Orthorhombic MgNiSiO4 from first principles

The starting structure is Materials Project mp-1222016.

Method
VASP relaxed the atoms and the lattice in PBE+U, with PBE PAW potentials (O, Mg, Si, Ni_pv), a 520 eV cutoff, Gaussian smearing of 0.05 eV, U = 6.2 eV on Ni d and 2×4×5 k-points along the computed cell's own vectors. r2SCAN was run once at that geometry, with no U, from the same starting spins. The spins are collinear and spin–orbit coupling is left out, so no moment has an orbital part. An atom's moment is the part within a sphere round it, so the atoms' moments needn't add up to the cell's. In a test, such moments on V to Ni lay typically 0.2 to 0.4 μB from measured ordered moments. In a test, a search of spin orders like the one below ended with antiparallel spins for three in four known antiferromagnets, and with parallel ones for seven in eight ferromagnets.

Computing times, on virtual CPUs of a shared server
Method | k-points | Work | Runs | Total CPU time
PBE+U (VASP) | 2×4×5 | 1 cell of 28 atoms, relaxed | 6 | 2.6 h
r2SCAN (VASP) | 2×4×5 | 1 cell of 28 atoms, fixed geometry | 1 | 57 min
A total includes any relaxation, mostly from another method's geometry, and further runs for band edges, spin states, other properties or references, whose cells and meshes can differ.

The PBE+U formation energy is against the pure elements, each relaxed by the same method but with no U on Ni. It includes the fitted corrections of Wang et al. (2021) that the Materials Project uses: −0.687 eV for each O and −2.541 eV for each Ni. In a test on known compounds, such values lay typically 0.05 eV per atom from measured enthalpies, and over 0.18 in one case of ten. It doesn't show whether the crystal is stable against other compounds.

Structure
The crystal is orthorhombic (Pnma). Its 28-atom cell in JSON:
{"lattice_angstrom": [[10.1975, 0.0, 0.0], [0.0, 6.0181, 0.0], [0.0, 0.0, 4.7944]], "species": ["O", "O", "O", "O", "O", "O", "O", "O", "O", "O", "O", "O", "O", "O", "O", "O", "Mg", "Mg", "Mg", "Mg", "Si", "Si", "Si", "Si", "Ni", "Ni", "Ni", "Ni"], "fractional": [[0.0538, 0.75, 0.7215], [0.5538, 0.75, 0.7785], [0.9462, 0.25, 0.2785], [0.4462, 0.25, 0.2215], [0.409, 0.75, 0.2687], [0.909, 0.75, 0.2313], [0.591, 0.25, 0.7313], [0.091, 0.25, 0.7687], [0.3366, 0.9688, 0.7769], [0.8366, 0.5312, 0.7231], [0.6634, 0.4688, 0.2231], [0.1634, 0.0312, 0.2769], [0.6634, 0.0312, 0.2231], [0.1634, 0.4688, 0.2769], [0.3366, 0.5312, 0.7769], [0.8366, 0.9688, 0.7231], [0.5, 0.0, 0.5], [0.0, 0.5, 0.0], [0.5, 0.5, 0.5], [0.0, 0.0, 0.0], [0.4055, 0.75, 0.9288], [0.9055, 0.75, 0.5712], [0.5945, 0.25, 0.0712], [0.0945, 0.25, 0.4288], [0.2257, 0.75, 0.4959], [0.7257, 0.75, 0.0041], [0.7743, 0.25, 0.5041], [0.2743, 0.25, 0.9959]]}

Spin moments in μB, in the same order of atoms:
PBE+U: 0.02 −0.02 0.02 −0.02 0.02 −0.02 0.02 −0.02 0.00 0.00 0.00 0.00 0.00 0.00 0.00 0.00 0.00 0.00 0.00 0.00 0.00 0.00 0.00 0.00 1.80 −1.80 1.80 −1.80
r2SCAN: 0.04 −0.04 0.04 −0.04 0.04 −0.04 0.04 −0.04 0.00 0.00 0.00 0.00 0.00 0.00 0.00 0.00 0.00 0.00 0.00 0.00 0.00 0.00 0.00 0.00 1.70 −1.70 1.70 −1.70

Results
Net spin moment of the 28-atom cell: PBE+U gives 0.00 μB, r2SCAN gives 0.00 μB
Formation energy: PBE+U gives −2.669 eV/atom
Volume: PBE+U gives 10.51 Å³ per atom

In PBE+U the state given has antiparallel spins that cancel, and a gap at the computed k-points. Its spins started with sizes of 3 μB on Ni. The crystal was first relaxed from a start with parallel spins, and two other patterns of signs were then tried at that geometry. The lower lay 5 meV per atom of Ni below the first state, so it was relaxed in its turn and is the one given. The first had parallel spins, with a net moment of 8.00 μB for this cell. So small a difference leaves the true order open. The relaxation kept the symmetry of the atoms and their starting spins. Any distortions of under 0.02 Å were then averaged out.